Relaxed structures: La3Co2Ga3

Films of La3Co2Ga3 with (010) faces were cut to different thicknesses. Each has the bulk's composition, and bare surfaces. Indices refer to the conventional cell of the ordered crystal (C2/m). The in-plane lattice was held at the bulk's, and all atoms relaxed.

La3Co2Ga3 (C2/m), relaxed in PBEsol:
{"group": "C2/m", "cell": {"a": 15.894, "b": 4.349, "c": 4.917, "beta": 99.33}, "sites": [["Co", "4i", 0.2107, 0, 0.0752], ["Ga", "2d", 0, 0.5, 0.5], ["Ga", "4i", 0.1451, 0.5, 0.0501], ["La", "2a", 0, 0, 0], ["La", "4i", 0.163, 0, 0.567]]}

The (010) surface of La3Co2Ga3 (C2/m), 4.4 Å film, relaxed in r2SCAN:
16
Lattice="16.1409 0.1265 0 -0.7032 4.9438 0 0 0 15.1763" pbc="T T F"
La 11.736 0.944 5.954
La 3.702 4.126 5.954
La 7.719 2.535 6.304
Co 4.218 2.138 6.709
Co 11.219 2.933 6.709
Ga 1.944 1.334 6.886
Ga 13.494 3.736 6.886
Ga -0.352 2.472 7.235
Ga 8.07 0.063 7.941
Ga 5.775 1.201 8.29
Ga 9.663 3.869 8.29
Co 3.5 0.397 8.468
Co 11.937 4.673 8.468
La 0 0 8.872
La 12.124 1.718 9.223
La 3.314 3.353 9.223

The (010) surface of La3Co2Ga3 (C2/m), 4.4 Å film, relaxed in PBEsol:
16
Lattice="15.8569 0.0051 0 -0.7274 4.8631 0 0 0 15.1763" pbc="T T F"
La 11.388 0.754 5.997
La 3.741 4.115 5.997
La 7.565 2.434 6.399
Co 4.2 2.067 6.724
Co 10.929 2.801 6.724
Ga 1.919 1.28 6.757
Ga 13.21 3.588 6.757
Ga -0.364 2.432 7.118
Ga 7.928 0.003 8.059
Ga 5.646 1.154 8.42
Ga 9.484 3.714 8.42
Co 3.365 0.367 8.452
Co 11.765 4.502 8.452
La 0 0 8.777
La 12.033 1.686 9.179
La 3.096 3.183 9.179

The (010) surface of La3Co2Ga3 (C2/m), 6.5 Å film, relaxed in r2SCAN:
24
Lattice="16.1409 0.1265 0 -0.7032 4.9438 0 0 0 17.3526" pbc="T T F"
La 11 0.42 6.162
La 4.437 4.65 6.162
Ga 2.07 1.126 6.51
Ga 13.368 3.945 6.51
Co 4.392 1.714 6.624
La 7.719 2.535 6.607
Co 11.046 3.356 6.624
Ga -0.352 2.472 6.833
La 0 0 8.676
Ga 8.07 0.063 8.676
Co 3.333 0.678 8.676
La 13.103 1.717 8.676
Ga 5.521 2.03 8.676
Ga 9.917 3.04 8.676
La 2.335 3.353 8.676
Co 12.105 4.392 8.676
Ga -0.352 2.472 10.519
Co 4.392 1.714 10.728
La 7.719 2.535 10.746
Co 11.046 3.356 10.728
Ga 2.07 1.126 10.843
Ga 13.368 3.945 10.843
La 11 0.42 11.191
La 4.437 4.65 11.191

The (010) surface of La3Co2Ga3 (C2/m), 6.5 Å film, relaxed in PBEsol:
24
Lattice="15.8569 0.0051 0 -0.7274 4.8631 0 0 0 17.3526" pbc="T T F"
La 10.733 0.401 6.316
La 4.397 4.467 6.316
Ga 2.076 0.951 6.514
La 7.565 2.434 6.507
Ga 13.053 3.917 6.514
Co 4.356 1.713 6.656
Co 10.773 3.155 6.656
Ga -0.364 2.432 6.835
La 0 0 8.676
Ga 7.928 0.003 8.676
Co 3.354 0.583 8.676
La 12.863 1.699 8.676
Ga 5.502 2.026 8.676
Ga 9.627 2.843 8.676
La 2.267 3.169 8.676
Co 11.776 4.285 8.676
Ga -0.364 2.432 10.518
Co 4.356 1.713 10.696
Co 10.773 3.155 10.696
Ga 2.076 0.951 10.839
La 7.565 2.434 10.846
Ga 13.053 3.917 10.839
La 10.733 0.401 11.037
La 4.397 4.467 11.037

The (010) surface of La3Co2Ga3 (C2/m), 8.7 Å film, relaxed in r2SCAN:
32
Lattice="16.1409 0.1265 0 -0.7032 4.9438 0 0 0 19.5289" pbc="T T F"
La 10.974 0.49 6.046
La 4.463 4.58 6.046
Ga 2.062 0.855 6.568
Co 4.345 1.563 6.554
La 7.719 2.535 6.614
Co 11.093 3.508 6.554
Ga 13.376 4.215 6.568
Ga -0.352 2.472 6.892
Ga 8.07 0.063 8.465
Ga 5.457 1.877 8.596
Ga 9.981 3.194 8.596
La 13.153 1.932 8.689
La 2.285 3.138 8.689
La 0 0 8.77
Co 3.264 0.666 8.755
Co 12.174 4.404 8.755
La 10.707 0.729 10.84
Co 4.455 1.869 10.774
La 7.719 2.535 10.759
Co 10.983 3.201 10.774
La 4.731 4.341 10.84
Ga 2.262 0.658 10.933
Ga 13.176 4.412 10.933
Ga -0.352 2.472 11.064
Ga 8.07 0.063 12.637
La 0 0 12.915
Co 3.374 0.973 12.974
Ga 5.657 1.68 12.961
Ga 9.78 3.39 12.961
Co 12.064 4.098 12.974
La 12.885 2.172 13.483
La 2.552 2.898 13.483

The (010) surface of La3Co2Ga3 (C2/m), 8.7 Å film, relaxed in PBEsol:
32
Lattice="15.8569 0.0051 0 -0.7274 4.8631 0 0 0 19.5289" pbc="T T F"
La 10.736 0.438 6.267
La 4.394 4.43 6.267
Ga 2.055 0.781 6.53
Ga 13.075 4.087 6.53
Co 4.299 1.625 6.613
La 7.565 2.434 6.594
Co 10.83 3.243 6.613
Ga -0.364 2.432 6.835
Ga 7.928 0.003 8.52
La 0 0 8.692
Co 3.25 0.582 8.724
Ga 5.395 1.9 8.659
La 12.908 1.861 8.701
La 2.221 3.007 8.701
Ga 9.735 2.968 8.659
Co 11.879 4.286 8.724
La 10.514 0.578 10.828
Co 4.314 1.852 10.805
La 7.565 2.434 10.837
Co 10.815 3.016 10.805
La 4.616 4.29 10.828
Ga 2.17 0.534 10.87
Ga 12.959 4.334 10.87
Ga -0.364 2.432 11.009
Ga 7.928 0.003 12.694
La 0 0 12.935
Co 3.265 0.809 12.916
Co 11.864 4.059 12.916
Ga 5.51 1.653 12.999
Ga 9.619 3.216 12.999
La 12.686 2.001 13.261
La 2.444 2.867 13.261

The (010) surface of La3Co2Ga3 (C2/m), 10.9 Å film, relaxed in r2SCAN:
40
Lattice="16.1409 0.1265 0 -0.7032 4.9438 0 0 0 21.7052" pbc="T T F"
La 10.973 0.452 6.149
La 4.464 4.618 6.149
Ga 2.092 0.968 6.527
Ga 13.346 4.102 6.527
Co 4.382 1.666 6.574
Co 11.056 3.405 6.574
La 7.719 2.535 6.676
Ga -0.352 2.472 6.843
Ga 8.07 0.063 8.521
La 0 0 8.715
Co 3.297 0.632 8.696
La 13.122 1.903 8.694
Ga 5.433 1.96 8.659
Ga 10.005 3.11 8.659
La 2.315 3.167 8.694
Co 12.14 4.438 8.696
Ga 2.266 0.646 10.853
La 10.515 0.563 10.853
Co 4.466 1.731 10.853
Ga -0.352 2.472 10.853
La 7.719 2.535 10.853
Co 10.971 3.339 10.853
Ga 13.172 4.424 10.853
La 4.922 4.507 10.853
La 0 0 12.99
Co 3.297 0.632 13.009
La 13.122 1.903 13.011
Ga 5.433 1.96 13.046
Ga 10.005 3.11 13.046
La 2.315 3.167 13.011
Co 12.14 4.438 13.009
Ga 8.07 0.063 13.184
Ga -0.352 2.472 14.863
La 7.719 2.535 15.029
Co 4.382 1.666 15.131
Co 11.056 3.405 15.131
Ga 2.092 0.968 15.179
Ga 13.346 4.102 15.179
La 10.973 0.452 15.556
La 4.464 4.618 15.556

The (010) surface of La3Co2Ga3 (C2/m), 10.9 Å film, relaxed in PBEsol:
40
Lattice="15.8569 0.0051 0 -0.7274 4.8631 0 0 0 21.7052" pbc="T T F"
La 10.747 0.414 6.305
La 4.383 4.455 6.305
Ga 2.055 0.848 6.541
Ga 13.075 4.02 6.541
Co 4.305 1.673 6.625
La 7.565 2.434 6.621
Co 10.825 3.195 6.625
Ga -0.364 2.432 6.849
Ga 7.928 0.003 8.531
La 0 0 8.719
Co 3.284 0.571 8.708
La 12.868 1.834 8.721
Ga 5.382 1.951 8.686
Ga 9.747 2.917 8.686
La 2.262 3.034 8.721
Co 11.845 4.297 8.708
Ga 2.201 0.539 10.853
La 10.318 0.459 10.853
Co 4.349 1.701 10.853
Ga -0.364 2.432 10.853
La 7.565 2.434 10.853
Co 10.78 3.167 10.853
Ga 12.929 4.329 10.853
La 4.812 4.409 10.853
La 0 0 12.986
Co 3.284 0.571 12.997
La 12.868 1.834 12.984
Ga 5.382 1.951 13.019
Ga 9.747 2.917 13.019
La 2.262 3.034 12.984
Co 11.845 4.297 12.997
Ga 7.928 0.003 13.174
Ga -0.364 2.432 14.856
Co 4.305 1.673 15.081
La 7.565 2.434 15.084
Co 10.825 3.195 15.081
Ga 2.055 0.848 15.164
Ga 13.075 4.02 15.164
La 10.747 0.414 15.4
La 4.383 4.455 15.4
